Relaxed structures: MnPd14Ga

One point defect at a time was put into MnPd14Ga: Mn-on-Pd antisite (site 3 of 5); Pd vacancy (site 5 of 5); H interstitial. The perfect cell has 32 atoms. Its lattice was held, and the atoms relaxed.

MnPd14Ga (P4/mmm), spin-polarized, relaxed in r2SCAN:
{"group": "P4/mmm", "cell": {"a": 5.525, "c": 7.772}, "sites": [["Ga", "1c", 0.5, 0.5, 0], ["Mn", "1a", 0, 0, 0], ["Pd", "1b", 0, 0, 0.5], ["Pd", "1d", 0.5, 0.5, 0.5], ["Pd", "2e", 0, 0.5, 0.5], ["Pd", "2f", 0, 0.5, 0], ["Pd", "8r", 0.2511, 0.2511, 0.2444]]}

A neutral Mn-on-Pd antisite (site 3 of 5) in MnPd14Ga (P4/mmm), 32-atom cell, spin-polarized, relaxed in r2SCAN:
{"group": "Fmmm", "cell": {"a": 11.05, "b": 11.05, "c": 15.544}, "sites": [["Ga", "8c", 0, 0.25, 0.25], ["Mn", "4a", 0, 0, 0], ["Mn", "8d", 0.25, 0, 0.25], ["Pd", "4b", 0, 0, 0.5], ["Pd", "8e", 0.25, 0.25, 0], ["Pd", "8f", 0.25, 0.25, 0.25], ["Pd", "8g", 0.2473, 0, 0], ["Pd", "8h", 0, 0.2473, 0], ["Pd", "8i", 0, 0, 0.2501], ["Pd", "32p", 0.1242, 0.1252, 0.1272], ["Pd", "32p", 0.1246, 0.1257, 0.3729]]}

A neutral Mn-on-Pd antisite (site 3 of 5) in MnPd14Ga (P4/mmm), 32-atom cell, spin-polarized, relaxed in PBEsol:
{"group": "Fmmm", "cell": {"a": 10.943, "b": 10.943, "c": 15.426}, "sites": [["Ga", "8c", 0, 0.25, 0.25], ["Mn", "4a", 0, 0, 0], ["Mn", "8d", 0.25, 0, 0.25], ["Pd", "4b", 0, 0, 0.5], ["Pd", "8e", 0.25, 0.25, 0], ["Pd", "8f", 0.25, 0.25, 0.25], ["Pd", "8g", 0.2469, 0, 0], ["Pd", "8h", 0, 0.2471, 0], ["Pd", "8i", 0, 0, 0.2503], ["Pd", "32p", 0.1244, 0.1247, 0.127], ["Pd", "32p", 0.1251, 0.1253, 0.3731]]}

A neutral Pd vacancy (site 5 of 5) in MnPd14Ga (P4/mmm), 32-atom cell, spin-polarized, relaxed in r2SCAN:
31
Lattice="-5.5249 5.5249 0 -5.5249 -5.5249 0 5.5249 0 7.7721" pbc="T T T"
Ga -8.283 -2.758 0.008
Pd -5.434 -2.821 0.038
Ga -2.761 -2.761 0.002
Mn -5.529 -0.005 0.012
Pd -2.76 -0.006 0.014
Mn 0.008 0.008 0.026
Pd -8.346 0.091 0.038
Pd -5.531 2.765 0.014
Pd -6.912 -1.388 1.855
Pd -4.121 -1.45 1.901
Pd -1.382 -1.382 1.915
Pd -6.975 1.404 1.901
Pd -4.143 1.382 1.905
Pd -1.347 1.39 1.899
Pd -4.135 4.178 1.899
Pd -2.789 -5.501 3.854
Pd -5.501 -2.789 3.854
Pd -2.784 -2.784 3.879
Pd -0.013 -2.757 3.874
Pd -5.542 -0.017 3.861
Pd -2.757 -0.013 3.874
Pd 0.015 0.015 3.869
Pd -2.749 2.775 3.87
Pd -4.144 1.381 5.83
Pd -1.384 -4.134 5.887
Pd -4.134 -1.384 5.887
Pd -1.392 -1.392 5.913
Pd 1.383 -1.388 5.873
Pd -1.388 1.383 5.873
Pd 1.385 1.385 5.873
Pd -1.385 4.14 5.863

A neutral Pd vacancy (site 5 of 5) in MnPd14Ga (P4/mmm), 32-atom cell, spin-polarized, relaxed in PBEsol:
31
Lattice="-5.4714 5.4714 0 -5.4714 -5.4714 0 5.4714 0 7.7129" pbc="T T T"
Pd -5.39 -2.796 0.034
Ga -8.2 -2.729 0.011
Ga -2.741 -2.741 0.013
Mn -5.478 -0.006 0.013
Pd -2.732 -0.005 0.015
Mn 0.006 0.006 0.019
Pd -8.267 0.082 0.034
Pd -5.477 2.739 0.015
Pd -6.843 -1.372 1.846
Pd -4.093 -1.425 1.89
Pd -1.368 -1.368 1.901
Pd -6.896 1.379 1.89
Pd -4.104 1.368 1.892
Pd -1.319 1.367 1.888
Pd -4.104 4.153 1.888
Pd -2.762 -5.448 3.828
Pd -5.448 -2.762 3.828
Pd -2.756 -2.756 3.846
Pd -0.011 -2.728 3.842
Pd -5.488 -0.016 3.833
Pd -2.728 -0.011 3.842
Pd 0.016 0.016 3.842
Pd -2.722 2.749 3.837
Pd -1.367 -4.099 5.835
Pd -4.099 -1.367 5.835
Pd 1.365 -1.37 5.828
Pd -4.106 1.365 5.782
Pd -1.37 1.365 5.828
Pd 1.369 1.369 5.831
Pd -1.369 4.102 5.819
Pd -1.373 -1.373 5.859

A neutral H interstitial in MnPd14Ga (P4/mmm), 32-atom cell, spin-polarized, relaxed in r2SCAN:
{"group": "Imm2", "cell": {"a": 7.813, "b": 15.544, "c": 7.813}, "sites": [["Ga", "4d", 0, 0.2501, 0.4952], ["H", "2a", 0, 0, 0.2503], ["Mn", "4d", 0, 0.2501, 0.9939], ["Pd", "2a", 0, 0, 0.4959], ["Pd", "2a", 0, 0, 0.9932], ["Pd", "2b", 0, 0.5, 0.4943], ["Pd", "2b", 0, 0.5, 0.9946], ["Pd", "4c", 0.2475, 0.5, 0.744], ["Pd", "4c", 0.2495, 0.5, 0.2446], ["Pd", "4d", 0, 0.1276, 0.7432], ["Pd", "4d", 0, 0.1301, 0.2461], ["Pd", "4d", 0, 0.372, 0.2455], ["Pd", "4d", 0, 0.372, 0.7433], ["Pd", "8e", 0.248, 0.3717, 0.4937], ["Pd", "8e", 0.249, 0.2498, 0.7442], ["Pd", "8e", 0.2496, 0.3719, 0.9952]]}

A neutral H interstitial in MnPd14Ga (P4/mmm), 32-atom cell, spin-polarized, relaxed in PBEsol:
{"group": "Imm2", "cell": {"a": 7.738, "b": 15.426, "c": 7.738}, "sites": [["Ga", "4d", 0, 0.25, 0.4951], ["H", "2a", 0, 0, 0.2478], ["Mn", "4d", 0, 0.2501, 0.9942], ["Pd", "2a", 0, 0, 0.497], ["Pd", "2a", 0, 0, 0.9924], ["Pd", "2b", 0, 0.5, 0.4941], ["Pd", "2b", 0, 0.5, 0.9948], ["Pd", "4c", 0.247, 0.5, 0.7442], ["Pd", "4c", 0.2493, 0.5, 0.2447], ["Pd", "4d", 0, 0.1277, 0.744], ["Pd", "4d", 0, 0.1298, 0.2452], ["Pd", "4d", 0, 0.372, 0.7441], ["Pd", "4d", 0, 0.3722, 0.2449], ["Pd", "8e", 0.2489, 0.3718, 0.4938], ["Pd", "8e", 0.249, 0.372, 0.9952], ["Pd", "8e", 0.2491, 0.2498, 0.7444]]}
